Relaxed structures: TaNbN2

In TaNbN2, every Ta atom was replaced by Ti, V or Ru. Each began in the structure of TaNbN2, and the atoms and the lattice relaxed within its symmetry.

TaNbN2 (P-6m2), relaxed in AM05 (Quantum ESPRESSO):
{"group": "P-6m2", "cell": {"a": 2.927, "c": 5.726}, "sites": [["N", "2i", "2/3", "1/3", 0.2485], ["Nb", "1b", 0, 0, 0.5], ["Ta", "1a", 0, 0, 0]]}

TiNbN2 (P-6m2), relaxed in AM05 (Quantum ESPRESSO):
{"group": "P-6m2", "cell": {"a": 2.904, "c": 5.519}, "sites": [["N", "2i", "2/3", "1/3", 0.2451], ["Nb", "1b", 0, 0, 0.5], ["Ti", "1a", 0, 0, 0]]}

VNbN2 (P-6m2), relaxed in AM05 (Quantum ESPRESSO):
{"group": "P-6m2", "cell": {"a": 2.832, "c": 5.48}, "sites": [["N", "2i", "2/3", "1/3", 0.2336], ["Nb", "1b", 0, 0, 0.5], ["V", "1a", 0, 0, 0]]}

RuNbN2 (P-6m2), unstable to distortion according to a learned potential, relaxed in PBEsol (our DFT code):
{"group": "P-6m2", "cell": {"a": 2.918, "c": 5.584}, "sites": [["N", "2i", "2/3", "1/3", 0.2626], ["Nb", "1b", 0, 0, 0.5], ["Ru", "1a", 0, 0, 0]]}

RuNbN2 (P-6m2), unstable to distortion according to a learned potential, relaxed in AM05 (Quantum ESPRESSO):
{"group": "P-6m2", "cell": {"a": 2.915, "c": 5.579}, "sites": [["N", "2i", "2/3", "1/3", 0.2622], ["Nb", "1b", 0, 0, 0.5], ["Ru", "1a", 0, 0, 0]]}

RuNbN2 (P-6m2), unstable to distortion according to a learned potential, relaxed in r2SCAN (our DFT code):
{"group": "P-6m2", "cell": {"a": 2.941, "c": 5.61}, "sites": [["N", "2i", "2/3", "1/3", 0.2632], ["Nb", "1b", 0, 0, 0.5], ["Ru", "1a", 0, 0, 0]]}

RuNbN2 (P-6m2), held on the lattice of TaNbN2, relaxed in PBEsol (our DFT code):
{"group": "P-6m2", "cell": {"a": 2.929, "c": 5.73}, "sites": [["N", "2i", "2/3", "1/3", 0.2664], ["Nb", "1b", 0, 0, 0.5], ["Ru", "1a", 0, 0, 0]]}

RuNbN2 (P-6m2), held on the lattice of TaNbN2, relaxed in AM05 (Quantum ESPRESSO):
{"group": "P-6m2", "cell": {"a": 2.927, "c": 5.726}, "sites": [["N", "2i", "2/3", "1/3", 0.2661], ["Nb", "1b", 0, 0, 0.5], ["Ru", "1a", 0, 0, 0]]}

RuNbN2 (P-6m2), held on the lattice of TaNbN2, relaxed in r2SCAN (our DFT code):
{"group": "P-6m2", "cell": {"a": 2.944, "c": 5.763}, "sites": [["N", "2i", "2/3", "1/3", 0.2674], ["Nb", "1b", 0, 0, 0.5], ["Ru", "1a", 0, 0, 0]]}
